Hexagonal Mn6Sn4C from first principles

The starting structure is that of Rh6BSn4 (P63/mmc), with Rh replaced by Mn, and B replaced by C.

Method
VASP relaxed the atoms and the lattice in PBE, with PBE PAW potentials (C, Mn_pv, Sn_d), a 520 eV cutoff, Gaussian smearing of 0.1 eV and 6×6×2 k-points along the computed cell's own vectors. The spins are collinear and spin–orbit coupling is left out, so no moment has an orbital part. An atom's moment is the part within a sphere round it, so the atoms' moments needn't add up to the cell's. In a test, such moments on V to Ni lay typically 0.2 to 0.4 μB from measured ordered moments. In a test, a search of spin orders like the one below ended with antiparallel spins for three in four known antiferromagnets, and with parallel ones for seven in eight ferromagnets.

Computing times, on virtual CPUs of a shared server
Method | k-points | Work | Runs | Total CPU time
PBE (VASP) | 6×6×2 | 1 cell of 22 atoms, relaxed | 5 | 5.6 h
A total includes any relaxation, mostly from another method's geometry, and further runs for band edges, spin states, other properties or references, whose cells and meshes can differ.

The PBE formation energy is against the pure elements, each relaxed by the same method, and has no fitted corrections. In a test on known compounds, such values lay typically 0.05 eV per atom from measured enthalpies, and over 0.18 in one case of ten. It doesn't show whether the crystal is stable against other compounds.

Structure
The crystal is hexagonal (P63/mmc). Its 22-atom cell in extended XYZ format, in Å:
22
Lattice="5.3937 0 0 -2.6968 4.671 0 0 0 13.7173" pbc="T T T"
C 0 0 0
C 0 0 6.859
Mn -1.348 3.892 12.519
Mn 0 1.558 12.519
Mn 1.348 3.892 12.519
Mn 1.349 0.779 5.66
Mn 4.045 0.779 1.198
Mn 4.045 0.779 5.66
Mn -1.348 3.892 8.057
Mn 1.349 0.779 1.198
Mn 2.697 3.113 1.198
Mn 0 1.558 8.057
Mn 1.348 3.892 8.057
Mn 2.697 3.113 5.66
Sn 0 0 3.429
Sn 0 0 10.288
Sn 2.697 1.557 3.429
Sn 0 3.114 10.288
Sn 2.697 1.557 12.507
Sn 0 3.114 5.648
Sn 0 3.114 1.21
Sn 2.697 1.557 8.069

Spin moments in μB, in the same order of atoms:
PBE: −0.16 −0.16 2.10 2.10 2.10 2.10 2.10 2.10 2.10 2.10 2.10 2.10 2.10 2.10 −0.15 −0.15 −0.12 −0.12 −0.17 −0.17 −0.17 −0.17

Results
Property | Method and value
Net spin moment of the 22-atom cell | PBE gives 23.80 μB
Formation energy | PBE gives −0.024 eV/atom
Volume | PBE gives 15.71 Å³ per atom

In PBE the state given has parallel spins, and no gap or one of under 0.1 eV. Its spins started with sizes of 4 μB on Mn. The crystal was first relaxed from a start with parallel spins, and two other patterns of signs were then tried at that geometry. The first state is the one given. The nearest other had antiparallel spins that cancel, and lay 45 meV per atom of Mn above it. An order that wasn't tried may lie lower. The relaxation kept the symmetry of the atoms and their starting spins. Any distortions of under 0.02 Å were then averaged out.